Relaxed structures: CoAl3

In CoAl3, every Co atom was replaced by Ni, Ru or Rh. Each began in the structure of CoAl3, and the atoms and the lattice relaxed within its symmetry.

RuAl3 (P-6m2), relaxed in PBEsol (Quantum ESPRESSO):
{"group": "P-6m2", "cell": {"a": 2.875, "c": 8.431}, "sites": [["Al", "1e", "2/3", "1/3", 0], ["Al", "2h", "1/3", "2/3", 0.2749], ["Ru", "1f", "2/3", "1/3", 0.5]]}

RhAl3 (P-6m2), held on the lattice of CoAl3, relaxed in PBEsol (Quantum ESPRESSO):
{"group": "P-6m2", "cell": {"a": 2.8, "c": 8.251}, "sites": [["Al", "1e", "2/3", "1/3", 0], ["Al", "2h", "1/3", "2/3", 0.2685], ["Rh", "1f", "2/3", "1/3", 0.5]]}
